Relaxed structures: HfTiO4

In HfTiO4, every Ti atom was replaced by Zr, Sn or W. Each began in the structure of HfTiO4, and the atoms and the lattice relaxed within its symmetry.

HfZrO4 (Pmmm), relaxed in PBEsol (VASP):
{"group": "Pmmm", "cell": {"a": 3.22, "b": 6.833, "c": 6.835}, "sites": [["Hf", "1b", 0.5, 0, 0], ["Hf", "1e", 0, 0.5, 0], ["O", "2m", 0, 0.1946, 0], ["O", "2n", 0, 0.3054, 0.5], ["O", "2s", 0.5, 0, 0.3036], ["O", "2t", 0.5, 0.5, 0.1928], ["Zr", "1c", 0, 0, 0.5], ["Zr", "1h", 0.5, 0.5, 0.5]]}

HfSnO4 (Pmmm), held on the lattice of HfTiO4, relaxed in PBEsol (VASP):
{"group": "Pmmm", "cell": {"a": 3.087, "b": 6.638, "c": 6.677}, "sites": [["Hf", "1b", 0.5, 0, 0], ["Hf", "1c", 0, 0, 0.5], ["O", "2o", 0.5, 0.3039, 0], ["O", "2p", 0.5, 0.1974, 0.5], ["O", "2q", 0, 0, 0.1965], ["O", "2r", 0, 0.5, 0.3029], ["Sn", "1e", 0, 0.5, 0], ["Sn", "1h", 0.5, 0.5, 0.5]]}
